Relaxed structures: VMoSi4

In VMoSi4, a fraction x of the Si atoms was replaced by Ge. Every composition used one cell of 6 atoms with 4 of these sites, and the atoms and the lattice relaxed.

VMoSi4 (C2/m), relaxed in HSE12:
{"group": "C2/m", "cell": {"a": 8.366, "b": 3.144, "c": 6.282, "beta": 112.02}, "sites": [["Mo", "2c", 0, 0, 0.5], ["Si", "4i", 0.1634, 0.5, 0.3263], ["Si", "4i", 0.1648, 0.5, 0.8378], ["V", "2a", 0, 0, 0]]}

VMoSi4 (C2/m), relaxed in HSE06:
{"group": "C2/m", "cell": {"a": 8.385, "b": 3.152, "c": 6.296, "beta": 112.02}, "sites": [["Mo", "2c", 0, 0, 0.5], ["Si", "4i", 0.1635, 0.5, 0.3265], ["Si", "4i", 0.165, 0.5, 0.8377], ["V", "2a", 0, 0, 0]]}

VMoSi3Ge (Cm), relaxed in PBEsol:
{"group": "Cm", "cell": {"a": 8.491, "b": 3.187, "c": 6.365, "beta": 111.87}, "sites": [["Ge", "2a", 0.1669, 0.5, 0.84], ["Mo", "2a", 0.4982, 0.5, 0.4957], ["Si", "2a", 0.1628, 0.5, 0.3257], ["Si", "2a", 0.336, 0, 0.6663], ["Si", "2a", 0.3371, 0, 0.1701], ["V", "2a", 0.499, 0.5, 0.0022]]}

VMoSi3Ge (Cm), relaxed in HSE12:
{"group": "Cm", "cell": {"a": 8.457, "b": 3.176, "c": 6.352, "beta": 111.93}, "sites": [["Ge", "2a", 0.1664, 0.5, 0.8398], ["Mo", "2a", 0.4982, 0.5, 0.4958], ["Si", "2a", 0.162, 0.5, 0.3248], ["Si", "2a", 0.3367, 0, 0.6673], ["Si", "2a", 0.3379, 0, 0.1702], ["V", "2a", 0.4988, 0.5, 0.0021]]}

VMoSi2Ge2 (Cm), relaxed in PBEsol:
{"group": "Cm", "cell": {"a": 8.608, "b": 3.215, "c": 6.411, "beta": 111.86}, "sites": [["Ge", "2a", 0.1636, 0.5, 0.3264], ["Ge", "2a", 0.1656, 0.5, 0.8381], ["Mo", "2a", 0.4967, 0.5, 0.4988], ["Si", "2a", 0.3383, 0, 0.6727], ["Si", "2a", 0.3389, 0, 0.1659], ["V", "2a", 0.4969, 0.5, 0.9982]]}

VMoSi2Ge2 (Cm), relaxed in HSE12:
{"group": "Cm", "cell": {"a": 8.574, "b": 3.202, "c": 6.404, "beta": 111.91}, "sites": [["Ge", "2a", 0.1633, 0.5, 0.3261], ["Ge", "2a", 0.1649, 0.5, 0.838], ["Mo", "2a", 0.4966, 0.5, 0.4987], ["Si", "2a", 0.3389, 0, 0.6732], ["Si", "2a", 0.3398, 0, 0.1658], ["V", "2a", 0.4965, 0.5, 0.9981]]}

VMoSi2Ge2 (Cm), relaxed in HSE06:
{"group": "Cm", "cell": {"a": 8.595, "b": 3.21, "c": 6.419, "beta": 111.91}, "sites": [["Ge", "2a", 0.1634, 0.5, 0.3263], ["Ge", "2a", 0.1651, 0.5, 0.8379], ["Mo", "2a", 0.4965, 0.5, 0.4987], ["Si", "2a", 0.3389, 0, 0.673], ["Si", "2a", 0.3397, 0, 0.1661], ["V", "2a", 0.4965, 0.5, 0.9981]]}

VMoSiGe3 (Cm), relaxed in r2SCAN:
{"group": "Cm", "cell": {"a": 8.725, "b": 3.259, "c": 6.508, "beta": 111.96}, "sites": [["Ge", "2a", 0.1619, 0.5, 0.321], ["Ge", "2a", 0.1645, 0.5, 0.8429], ["Ge", "2a", 0.3373, 0, 0.6718], ["Mo", "2a", 0.4975, 0.5, 0.4943], ["Si", "2a", 0.341, 0, 0.1683], ["V", "2a", 0.4978, 0.5, 0.0018]]}

VMoSiGe3 (Cm), relaxed in PBEsol:
{"group": "Cm", "cell": {"a": 8.712, "b": 3.24, "c": 6.472, "beta": 111.87}, "sites": [["Ge", "2a", 0.1623, 0.5, 0.3214], ["Ge", "2a", 0.1644, 0.5, 0.8424], ["Ge", "2a", 0.3371, 0, 0.6719], ["Mo", "2a", 0.4977, 0.5, 0.4946], ["Si", "2a", 0.3408, 0, 0.168], ["V", "2a", 0.4978, 0.5, 0.0017]]}

VMoSiGe3 (Cm), relaxed in HSE12:
{"group": "Cm", "cell": {"a": 8.677, "b": 3.227, "c": 6.469, "beta": 111.9}, "sites": [["Ge", "2a", 0.1624, 0.5, 0.3215], ["Ge", "2a", 0.1634, 0.5, 0.8427], ["Ge", "2a", 0.3369, 0, 0.6716], ["Mo", "2a", 0.4976, 0.5, 0.4947], ["Si", "2a", 0.3422, 0, 0.168], ["V", "2a", 0.4975, 0.5, 0.0015]]}

VMoGe4 (C2/m), relaxed in HSE12:
{"group": "C2/m", "cell": {"a": 8.774, "b": 3.259, "c": 6.53, "beta": 111.82}, "sites": [["Ge", "4i", 0.1606, 0.5, 0.8346], ["Ge", "4i", 0.1614, 0.5, 0.3267], ["Mo", "2c", 0, 0, 0.5], ["V", "2a", 0, 0, 0]]}
